Relaxed structures: U4B3C5

A uniaxial stress strained U4B3C5 along [100]. Positive strain is tensile. Indices refer to the conventional cell of the ordered crystal (Pmm2). The atoms and the rest of the lattice relaxed, so that the only stress is the imposed one.

U4B3C5 (Pmm2), relaxed in r2SCAN:
{"group": "Pmm2", "cell": {"a": 3.233, "b": 3.645, "c": 11.799}, "sites": [["B", "1b", 0, 0.5, 0.9657], ["B", "1c", 0.5, 0, 0.531], ["B", "1d", 0.5, 0.5, 0.0351], ["C", "1a", 0, 0, 0.3393], ["C", "1a", 0, 0, 0.4647], ["C", "1b", 0, 0.5, 0.8319], ["C", "1c", 0.5, 0, 0.6633], ["C", "1d", 0.5, 0.5, 0.1687], ["U", "1a", 0, 0, 0.1389], ["U", "1b", 0, 0.5, 0.6339], ["U", "1c", 0.5, 0, 0.8622], ["U", "1d", 0.5, 0.5, 0.3652]]}

U4B3C5 (Pmm2), relaxed in PBEsol:
{"group": "Pmm2", "cell": {"a": 3.183, "b": 3.624, "c": 11.726}, "sites": [["B", "1b", 0, 0.5, 0.9657], ["B", "1c", 0.5, 0, 0.5306], ["B", "1d", 0.5, 0.5, 0.0351], ["C", "1a", 0, 0, 0.3385], ["C", "1a", 0, 0, 0.4649], ["C", "1b", 0, 0.5, 0.8311], ["C", "1c", 0.5, 0, 0.6641], ["C", "1d", 0.5, 0.5, 0.1695], ["U", "1a", 0, 0, 0.1391], ["U", "1b", 0, 0.5, 0.6335], ["U", "1c", 0.5, 0, 0.8621], ["U", "1d", 0.5, 0.5, 0.3657]]}

U4B3C5 (Pmm2), +1.2% uniaxial strain along [100], relaxed in r2SCAN:
{"group": "Pmm2", "cell": {"a": 3.272, "b": 3.629, "c": 11.787}, "sites": [["B", "1b", 0, 0.5, 0.9656], ["B", "1c", 0.5, 0, 0.5311], ["B", "1d", 0.5, 0.5, 0.0351], ["C", "1a", 0, 0, 0.3394], ["C", "1a", 0, 0, 0.4647], ["C", "1b", 0, 0.5, 0.8318], ["C", "1c", 0.5, 0, 0.6633], ["C", "1d", 0.5, 0.5, 0.1687], ["U", "1a", 0, 0, 0.1391], ["U", "1b", 0, 0.5, 0.6338], ["U", "1c", 0.5, 0, 0.862], ["U", "1d", 0.5, 0.5, 0.3652]]}

U4B3C5 (Pmm2), +1.2% uniaxial strain along [100], relaxed in PBEsol:
{"group": "Pmm2", "cell": {"a": 3.221, "b": 3.607, "c": 11.716}, "sites": [["B", "1b", 0, 0.5, 0.9658], ["B", "1c", 0.5, 0, 0.5306], ["B", "1d", 0.5, 0.5, 0.035], ["C", "1a", 0, 0, 0.3386], ["C", "1a", 0, 0, 0.465], ["C", "1b", 0, 0.5, 0.8311], ["C", "1c", 0.5, 0, 0.6641], ["C", "1d", 0.5, 0.5, 0.1695], ["U", "1a", 0, 0, 0.1392], ["U", "1b", 0, 0.5, 0.6335], ["U", "1c", 0.5, 0, 0.862], ["U", "1d", 0.5, 0.5, 0.3656]]}

U4B3C5 (Pmm2), +2.4% uniaxial strain along [100], relaxed in r2SCAN:
{"group": "Pmm2", "cell": {"a": 3.311, "b": 3.611, "c": 11.775}, "sites": [["B", "1b", 0, 0.5, 0.9656], ["B", "1c", 0.5, 0, 0.5311], ["B", "1d", 0.5, 0.5, 0.035], ["C", "1a", 0, 0, 0.3395], ["C", "1a", 0, 0, 0.4648], ["C", "1b", 0, 0.5, 0.8318], ["C", "1c", 0.5, 0, 0.6634], ["C", "1d", 0.5, 0.5, 0.1687], ["U", "1a", 0, 0, 0.1393], ["U", "1b", 0, 0.5, 0.6337], ["U", "1c", 0.5, 0, 0.8619], ["U", "1d", 0.5, 0.5, 0.3651]]}

U4B3C5 (Pmm2), +2.4% uniaxial strain along [100], relaxed in PBEsol:
{"group": "Pmm2", "cell": {"a": 3.259, "b": 3.589, "c": 11.707}, "sites": [["B", "1b", 0, 0.5, 0.9659], ["B", "1c", 0.5, 0, 0.5307], ["B", "1d", 0.5, 0.5, 0.0349], ["C", "1a", 0, 0, 0.3387], ["C", "1a", 0, 0, 0.465], ["C", "1b", 0, 0.5, 0.8311], ["C", "1c", 0.5, 0, 0.6641], ["C", "1d", 0.5, 0.5, 0.1694], ["U", "1a", 0, 0, 0.1394], ["U", "1b", 0, 0.5, 0.6335], ["U", "1c", 0.5, 0, 0.8618], ["U", "1d", 0.5, 0.5, 0.3655]]}

U4B3C5 (Pmm2), +3.6% uniaxial strain along [100], relaxed in r2SCAN:
{"group": "Pmm2", "cell": {"a": 3.349, "b": 3.593, "c": 11.763}, "sites": [["B", "1b", 0, 0.5, 0.9656], ["B", "1c", 0.5, 0, 0.5312], ["B", "1d", 0.5, 0.5, 0.0351], ["C", "1a", 0, 0, 0.3396], ["C", "1a", 0, 0, 0.4648], ["C", "1b", 0, 0.5, 0.8317], ["C", "1c", 0.5, 0, 0.6634], ["C", "1d", 0.5, 0.5, 0.1687], ["U", "1a", 0, 0, 0.1396], ["U", "1b", 0, 0.5, 0.6336], ["U", "1c", 0.5, 0, 0.8617], ["U", "1d", 0.5, 0.5, 0.3651]]}

U4B3C5 (Pmm2), +3.6% uniaxial strain along [100], relaxed in PBEsol:
{"group": "Pmm2", "cell": {"a": 3.298, "b": 3.57, "c": 11.699}, "sites": [["B", "1b", 0, 0.5, 0.9659], ["B", "1c", 0.5, 0, 0.5307], ["B", "1d", 0.5, 0.5, 0.0348], ["C", "1a", 0, 0, 0.3388], ["C", "1a", 0, 0, 0.4651], ["C", "1b", 0, 0.5, 0.8311], ["C", "1c", 0.5, 0, 0.6641], ["C", "1d", 0.5, 0.5, 0.1694], ["U", "1a", 0, 0, 0.1397], ["U", "1b", 0, 0.5, 0.6334], ["U", "1c", 0.5, 0, 0.8616], ["U", "1d", 0.5, 0.5, 0.3654]]}

U4B3C5 (Pmm2), +3.6% uniaxial strain along [100], other dimensions held, relaxed in r2SCAN:
{"group": "Pmm2", "cell": {"a": 3.349, "b": 3.645, "c": 11.799}, "sites": [["B", "1b", 0, 0.5, 0.9653], ["B", "1c", 0.5, 0, 0.5314], ["B", "1d", 0.5, 0.5, 0.0353], ["C", "1a", 0, 0, 0.3397], ["C", "1a", 0, 0, 0.4644], ["C", "1b", 0, 0.5, 0.8317], ["C", "1c", 0.5, 0, 0.6633], ["C", "1d", 0.5, 0.5, 0.1687], ["U", "1a", 0, 0, 0.1399], ["U", "1b", 0, 0.5, 0.634], ["U", "1c", 0.5, 0, 0.8614], ["U", "1d", 0.5, 0.5, 0.3648]]}

U4B3C5 (Pmm2), +3.6% uniaxial strain along [100], other dimensions held, relaxed in PBEsol:
{"group": "Pmm2", "cell": {"a": 3.298, "b": 3.624, "c": 11.726}, "sites": [["B", "1b", 0, 0.5, 0.9656], ["B", "1c", 0.5, 0, 0.5309], ["B", "1d", 0.5, 0.5, 0.0351], ["C", "1a", 0, 0, 0.3389], ["C", "1a", 0, 0, 0.4648], ["C", "1b", 0, 0.5, 0.8311], ["C", "1c", 0.5, 0, 0.664], ["C", "1d", 0.5, 0.5, 0.1694], ["U", "1a", 0, 0, 0.1399], ["U", "1b", 0, 0.5, 0.6337], ["U", "1c", 0.5, 0, 0.8615], ["U", "1d", 0.5, 0.5, 0.3651]]}
